Relaxed structures: Fe3Pt

In Fe3Pt, one Fe atom in 24 was replaced by Al, Co or W. All runs used one cell of 32 atoms, in which the atoms and the lattice relaxed.

Al substituting for Fe in Fe3Pt (Pm-3n), 1 in 24, spin-polarized, relaxed in r2SCAN:
{"group": "I-4m2", "cell": {"a": 9.44, "c": 9.478}, "sites": [["Al", "2d", 0, 0.5, 0.75], ["Fe", "2a", 0, 0, 0], ["Fe", "2b", 0, 0, 0.5], ["Fe", "2c", 0, 0.5, 0.25], ["Fe", "4e", 0, 0, 0.2501], ["Fe", "4f", 0, 0.5, 0.0054], ["Fe", "16j", 0.1248, 0.2505, 0.1254], ["Fe", "16j", 0.1253, 0.249, 0.6242], ["Pt", "8i", 0, 0.2496, 0.3745], ["Pt", "8i", 0, 0.2507, 0.8749]]}

Al substituting for Fe in Fe3Pt (Pm-3n), 1 in 24, spin-polarized, relaxed in PBEsol:
{"group": "I-4m2", "cell": {"a": 9.309, "c": 9.335}, "sites": [["Al", "2d", 0, 0.5, 0.75], ["Fe", "2a", 0, 0, 0], ["Fe", "2b", 0, 0, 0.5], ["Fe", "2c", 0, 0.5, 0.25], ["Fe", "4e", 0, 0, 0.2499], ["Fe", "4f", 0, 0.5, 0.0053], ["Fe", "16j", 0.1247, 0.2507, 0.124], ["Fe", "16j", 0.1254, 0.2489, 0.6233], ["Pt", "8i", 0, 0.2496, 0.3734], ["Pt", "8i", 0, 0.2501, 0.8734]]}

Co substituting for Fe in Fe3Pt (Pm-3n), 1 in 24, spin-polarized, relaxed in r2SCAN:
{"group": "I-4m2", "cell": {"a": 9.442, "c": 9.436}, "sites": [["Co", "2d", 0, 0.5, 0.75], ["Fe", "2a", 0, 0, 0], ["Fe", "2b", 0, 0, 0.5], ["Fe", "2c", 0, 0.5, 0.25], ["Fe", "4e", 0, 0, 0.2501], ["Fe", "4f", 0, 0.5, 0.5019], ["Fe", "16j", 0.1249, 0.2518, 0.6268], ["Fe", "16j", 0.1251, 0.2507, 0.1262], ["Pt", "8i", 0, 0.2491, 0.8771], ["Pt", "8i", 0, 0.2496, 0.3763]]}

Co substituting for Fe in Fe3Pt (Pm-3n), 1 in 24, spin-polarized, relaxed in PBEsol:
{"group": "I-4m2", "cell": {"a": 9.307, "c": 9.302}, "sites": [["Co", "2d", 0, 0.5, 0.75], ["Fe", "2a", 0, 0, 0], ["Fe", "2b", 0, 0, 0.5], ["Fe", "2c", 0, 0.5, 0.25], ["Fe", "4e", 0, 0, 0.2502], ["Fe", "4f", 0, 0.5, 0.5012], ["Fe", "16j", 0.1251, 0.2505, 0.1261], ["Fe", "16j", 0.1251, 0.2509, 0.6264], ["Pt", "8i", 0, 0.2494, 0.8764], ["Pt", "8i", 0, 0.2499, 0.3761]]}

W substituting for Fe in Fe3Pt (Pm-3n), 1 in 24, spin-polarized, relaxed in r2SCAN:
{"group": "I-4m2", "cell": {"a": 9.457, "c": 9.504}, "sites": [["Fe", "2a", 0, 0, 0], ["Fe", "2b", 0, 0, 0.5], ["Fe", "2c", 0, 0.5, 0.25], ["Fe", "4e", 0, 0, 0.2498], ["Fe", "4f", 0, 0.5, 0.0045], ["Fe", "16j", 0.1247, 0.2494, 0.1252], ["Fe", "16j", 0.125, 0.2483, 0.6243], ["Pt", "8i", 0, 0.2494, 0.8763], ["Pt", "8i", 0, 0.25, 0.3747], ["W", "2d", 0, 0.5, 0.75]]}

W substituting for Fe in Fe3Pt (Pm-3n), 1 in 24, spin-polarized, relaxed in PBEsol:
{"group": "I-4m2", "cell": {"a": 9.324, "c": 9.335}, "sites": [["Fe", "2a", 0, 0, 0], ["Fe", "2b", 0, 0, 0.5], ["Fe", "2c", 0, 0.5, 0.25], ["Fe", "4e", 0, 0, 0.2498], ["Fe", "4f", 0, 0.5, 0.0031], ["Fe", "16j", 0.1251, 0.25, 0.1256], ["Fe", "16j", 0.1255, 0.2491, 0.6241], ["Pt", "8i", 0, 0.2477, 0.877], ["Pt", "8i", 0, 0.2499, 0.3746], ["W", "2d", 0, 0.5, 0.75]]}
